Computed properties of NaBiZr2O6 (P4mm)

NaBiZr2O6 was derived from NaBiTi2O6 (Cmm2) by replacing Ti by Zr.

We optimised the atoms and lattice with plane-wave PBE in Quantum ESPRESSO, keeping the symmetry. We then ran G0W0@PBE (VASP) on the result. For comparison we relaxed it with the machine-learned potential MACE-MPA-0 and r2SCAN (VASP).

Computing times, on virtual CPUs of a shared server
Method | k-points | One run
PBE (Quantum ESPRESSO) | 5×5×5 | 2.5 min on 4 CPUs
r2SCAN (VASP) | 5×5×5 | not given
HSE06 (VASP) | 3×3×3 | not given
G0W0@PBE (VASP) | 2×2×2 | not given
MACE-MPA-0 | n/a | under 1 s on 1 CPU
One run is the wall time to compute the 10-atom cell from scratch, at fixed geometry with those k-points, plus any analysis of its bands, orbitals and charges, which differs between methods.

A machine-learned potential finds that this structure, once disturbed, distorts and gains at least 36 meV per atom. The G0W0@PBE gap is rough, as its k-mesh is coarse. Spin-orbit coupling is left out of the properties listed below, though the crystal holds Bi.

{"space_group": "P4mm (No. 99)", "abc_angstrom": [5.857, 5.857, 4.301], "angles": [90, 90, 90], "sites": [["O", "2c", 0, 0.5, 0.4588], ["O", "4d", 0.2633, 0.2633, 0.9185], ["Na", "1a", 0, 0, 0.5916], ["Zr", "2c", 0, 0.5, 0.0049], ["Bi", "1b", 0.5, 0.5, 0.6272]]}

Na has 4 O at 2.59 Å; Zr has 6 O at 1.95 to 2.35 Å; Bi has 4 O at 2.33 Å.

Property | PBE | G0W0@PBE | MACE-MPA-0 | r2SCAN
Band gap (eV) | 2.76 | 3.80 | n/a | 3.27
Formation energy (eV/atom) | −2.497 | n/a | −2.662 | −2.812
Volume per atom (Å³) | 14.76 | n/a | 15.08 | 14.39
Harmonic-mean electron mass (m_e) | 1.018 | n/a | n/a | n/a

In PBE the gap is nearly direct; the valence edge is mainly O p.

A sample of this composition has been made, with a cell that fits P21/m (HAL record hal-01895309 (authors and year not shown)).

At 0 K, MACE-MPA-0 finds a vibration that is very soft or unstable.